Relaxed structures: Sc3Rh4Cu

Films of Sc3Rh4Cu with (10-10) faces were cut to different thicknesses. Each has the bulk's composition, and bare surfaces. Indices refer to the conventional cell of the ordered crystal (R-3m). On the cubic axes of the simpler crystal in which Sc and Cu aren't told apart, (10-10) is of the type {211}. The in-plane lattice was held at the bulk's, and all atoms relaxed.

The (10-10) surface of Sc3Rh4Cu (R-3m), 3.8 Å film, relaxed in r2SCAN:
24
Lattice="4.4365 0 0 0 21.7284 0 0 0 15.5434" pbc="T T F"
Sc 2.218 7.092 6.215
Rh 2.218 9.784 6.324
Sc 2.218 12.359 6.366
Sc 2.218 1.774 6.552
Rh 2.218 4.63 6.816
Cu 2.218 18.26 6.909
Rh 2.218 15.635 6.976
Rh 2.218 20.959 6.983
Rh 0 6.282 7.553
Sc 0 9.106 7.56
Cu 0 3.621 7.772
Rh 0 11.779 7.763
Sc 0 14.486 7.772
Rh 0 17.192 7.781
Rh 0 0.961 7.99
Sc 0 19.865 7.983
Rh 2.218 8.012 8.56
Cu 2.218 10.711 8.634
Rh 2.218 13.337 8.567
Rh 2.218 2.612 8.728
Sc 2.218 5.469 8.991
Sc 2.218 16.613 9.177
Rh 2.218 19.187 9.219
Sc 2.218 0.151 9.329

The (10-10) surface of Sc3Rh4Cu (R-3m), 3.8 Å film, relaxed in PBEsol:
24
Lattice="4.4052 0 0 0 21.5759 0 0 0 15.5434" pbc="T T F"
Sc 2.203 7.124 6.336
Sc 2.203 12.358 6.357
Sc 2.203 1.807 6.485
Rh 2.203 9.833 6.582
Cu 2.203 18.07 6.684
Rh 2.203 20.836 6.849
Rh 2.203 4.637 6.862
Rh 2.203 15.517 6.951
Rh 0 6.259 7.648
Rh 0 11.685 7.716
Sc 0 19.71 7.732
Cu 0 3.596 7.772
Sc 0 9.058 7.812
Sc 0 14.384 7.772
Rh 0 17.083 7.828
Rh 0 0.933 7.896
Rh 2.203 13.251 8.593
Rh 2.203 2.554 8.681
Rh 2.203 7.932 8.694
Cu 2.203 10.698 8.86
Rh 2.203 18.935 8.962
Sc 2.203 5.385 9.058
Sc 2.203 0.068 9.207
Sc 2.203 16.41 9.187

The (10-10) surface of Sc3Rh4Cu (R-3m), 5.1 Å film, relaxed in r2SCAN:
32
Lattice="4.4365 0 0 0 21.7284 0 0 0 16.815" pbc="T T F"
Sc 2.218 12.597 6.425
Sc 2.218 7.13 6.532
Rh 2.218 9.961 6.566
Rh 2.218 15.558 6.677
Cu 2.218 18.224 6.694
Sc 2.218 1.915 6.751
Rh 2.218 21.035 6.787
Rh 2.218 4.666 6.902
Sc 0 14.674 7.528
Sc 0 9.178 7.572
Rh 0 11.874 7.643
Rh 0 17.31 7.717
Sc 0 19.895 7.663
Cu 0 3.6 7.816
Rh 0 6.323 7.81
Rh 0 0.984 7.999
Rh 2.218 13.502 8.816
Rh 2.218 8.163 9.005
Cu 2.218 10.886 8.999
Rh 2.218 18.904 9.098
Rh 2.218 2.612 9.172
Sc 2.218 5.307 9.243
Sc 2.218 16.319 9.152
Sc 2.218 21.54 9.287
Rh 0 9.82 9.913
Rh 0 15.179 10.028
Sc 0 12.571 10.064
Cu 0 17.99 10.121
Rh 0 20.656 10.138
Rh 0 4.524 10.249
Sc 0 7.356 10.283
Sc 0 1.888 10.39

The (10-10) surface of Sc3Rh4Cu (R-3m), 5.1 Å film, relaxed in PBEsol:
32
Lattice="4.4052 0 0 0 21.5759 0 0 0 16.815" pbc="T T F"
Sc 2.203 7.083 6.533
Sc 2.203 12.526 6.453
Rh 2.203 9.93 6.632
Sc 2.203 1.913 6.721
Rh 2.203 15.496 6.749
Cu 2.203 18.115 6.682
Rh 2.203 20.905 6.772
Rh 2.203 4.638 6.922
Sc 0 9.091 7.568
Sc 0 14.564 7.566
Sc 0 19.753 7.608
Rh 0 11.781 7.676
Rh 0 17.181 7.743
Cu 0 3.56 7.768
Rh 0 6.274 7.814
Rh 0 0.97 7.975
Rh 2.203 13.413 8.84
Rh 2.203 8.11 9.001
Cu 2.203 10.824 9.047
Rh 2.203 2.603 9.139
Rh 2.203 18.779 9.072
Sc 2.203 5.293 9.247
Sc 2.203 16.207 9.207
Sc 2.203 21.396 9.25
Rh 0 9.746 9.893
Rh 0 15.055 10.043
Sc 0 12.47 10.094
Cu 0 17.845 10.134
Rh 0 20.464 10.066
Rh 0 4.454 10.183
Sc 0 7.301 10.282
Sc 0 1.858 10.362

The (10-10) surface of Sc3Rh4Cu (R-3m), 6.4 Å film, relaxed in r2SCAN:
40
Lattice="4.4365 0 0 0 21.7284 0 0 0 18.0867" pbc="T T F"
Sc 2.218 7.228 6.379
Sc 2.218 2.01 6.566
Rh 2.218 4.76 6.588
Sc 2.218 12.665 6.6
Rh 2.218 20.981 6.636
Rh 2.218 9.934 6.676
Cu 2.218 18.163 6.677
Rh 2.218 15.429 6.764
Rh 0 6.362 7.612
Sc 0 19.915 7.644
Cu 0 3.666 7.683
Rh 0 1.028 7.765
Sc 0 9.219 7.751
Rh 0 11.921 7.767
Sc 0 14.666 7.818
Rh 0 17.353 7.799
Sc 2.218 0 9.043
Rh 2.218 2.655 8.996
Sc 2.218 5.253 8.963
Rh 2.218 8.145 8.998
Cu 2.218 10.864 9.043
Rh 2.218 13.584 9.089
Sc 2.218 16.476 9.124
Rh 2.218 19.074 9.091
Rh 0 4.376 10.288
Sc 0 7.062 10.269
Rh 0 9.808 10.32
Sc 0 12.51 10.336
Rh 0 20.7 10.322
Sc 0 1.814 10.442
Cu 0 18.063 10.404
Rh 0 15.366 10.475
Rh 2.218 6.3 11.322
Cu 2.218 3.565 11.41
Rh 2.218 11.795 11.411
Rh 2.218 0.747 11.451
Sc 2.218 9.063 11.487
Rh 2.218 16.969 11.499
Sc 2.218 19.718 11.52
Sc 2.218 14.5 11.708

The (10-10) surface of Sc3Rh4Cu (R-3m), 6.4 Å film, relaxed in PBEsol:
40
Lattice="4.4052 0 0 0 21.5759 0 0 0 18.0867" pbc="T T F"
Sc 2.203 7.185 6.397
Sc 2.203 1.989 6.572
Rh 2.203 4.713 6.626
Sc 2.203 12.576 6.592
Rh 2.203 9.878 6.698
Cu 2.203 18.042 6.685
Rh 2.203 20.822 6.664
Rh 2.203 15.332 6.772
Rh 0 6.319 7.63
Sc 0 19.766 7.649
Cu 0 3.639 7.705
Rh 0 1.014 7.77
Sc 0 9.146 7.766
Rh 0 11.827 7.765
Sc 0 14.548 7.815
Rh 0 17.207 7.793
Sc 2.203 0 9.043
Rh 2.203 2.642 8.994
Sc 2.203 5.231 8.978
Rh 2.203 8.093 9.008
Cu 2.203 10.788 9.043
Rh 2.203 13.483 9.079
Sc 2.203 16.344 9.108
Rh 2.203 18.934 9.093
Rh 0 4.369 10.294
Sc 0 7.027 10.272
Rh 0 9.749 10.322
Sc 0 12.43 10.321
Rh 0 20.561 10.317
Sc 0 1.81 10.438
Cu 0 17.937 10.381
Rh 0 15.257 10.456
Rh 2.203 6.243 11.315
Rh 2.203 0.754 11.422
Cu 2.203 3.534 11.402
Rh 2.203 11.698 11.389
Sc 2.203 9 11.494
Rh 2.203 16.863 11.461
Sc 2.203 19.586 11.515
Sc 2.203 14.391 11.69
